Relaxed structures: Al2Cu

In Al2Cu, every Cu atom was replaced by Ti or Pt. Each began in the structure of Al2Cu, and the atoms and the lattice relaxed within its symmetry.

Al2Cu (Immm), relaxed in r2SCAN (VASP):
{"group": "Immm", "cell": {"a": 2.765, "b": 3.746, "c": 8.238}, "sites": [["Al", "4i", 0, 0, 0.3382], ["Cu", "2a", 0, 0, 0]]}

Al2Cu (Immm), relaxed in rVV10 (VASP):
{"group": "Immm", "cell": {"a": 2.797, "b": 3.8, "c": 8.324}, "sites": [["Al", "4i", 0, 0, 0.3377], ["Cu", "2a", 0, 0, 0]]}

Al2Cu (Immm), relaxed in LDA (SIESTA):
{"group": "Immm", "cell": {"a": 2.731, "b": 3.703, "c": 8.196}, "sites": [["Al", "4i", 0, 0, 0.3387], ["Cu", "2a", 0, 0, 0]]}

Al2Ti (Immm), relaxed in r2SCAN (VASP):
{"group": "Immm", "cell": {"a": 2.807, "b": 3.716, "c": 9.263}, "sites": [["Al", "4i", 0, 0, 0.3273], ["Ti", "2a", 0, 0, 0]]}

Al2Ti (Immm), relaxed in PBEsol (Quantum ESPRESSO):
{"group": "Immm", "cell": {"a": 2.791, "b": 3.711, "c": 9.234}, "sites": [["Al", "4i", 0, 0, 0.3292], ["Ti", "2a", 0, 0, 0]]}

Al2Ti (Immm), relaxed in rVV10 (VASP):
{"group": "Immm", "cell": {"a": 2.82, "b": 3.733, "c": 9.294}, "sites": [["Al", "4i", 0, 0, 0.3281], ["Ti", "2a", 0, 0, 0]]}

Al2Ti (Immm), relaxed in LDA (SIESTA):
{"group": "Immm", "cell": {"a": 2.77, "b": 3.685, "c": 9.149}, "sites": [["Al", "4i", 0, 0, 0.3289], ["Ti", "2a", 0, 0, 0]]}

Al2Pt (I4/mmm), unstable to distortion according to a learned potential, relaxed in rVV10 (VASP):
{"group": "I4/mmm", "cell": {"a": 3.434, "c": 7.949}, "sites": [["Al", "4e", 0, 0, 0.3372], ["Pt", "2a", 0, 0, 0]]}

Al2Ti (Immm), held on the lattice of Al2Cu, relaxed in r2SCAN (VASP):
{"group": "Immm", "cell": {"a": 2.765, "b": 3.746, "c": 8.238}, "sites": [["Al", "4i", 0, 0, 0.3289], ["Ti", "2a", 0, 0, 0]]}

Al2Ti (Immm), held on the lattice of Al2Cu, relaxed in PBEsol (Quantum ESPRESSO):
{"group": "Immm", "cell": {"a": 2.761, "b": 3.737, "c": 8.266}, "sites": [["Al", "4i", 0, 0, 0.3298], ["Ti", "2a", 0, 0, 0]]}

Al2Ti (Immm), held on the lattice of Al2Cu, relaxed in rVV10 (VASP):
{"group": "Immm", "cell": {"a": 2.797, "b": 3.8, "c": 8.323}, "sites": [["Al", "4i", 0, 0, 0.3296], ["Ti", "2a", 0, 0, 0]]}

Al2Ti (Immm), held on the lattice of Al2Cu, relaxed in LDA (SIESTA):
{"group": "Immm", "cell": {"a": 2.731, "b": 3.703, "c": 8.198}, "sites": [["Al", "4i", 0, 0, 0.3299], ["Ti", "2a", 0, 0, 0]]}
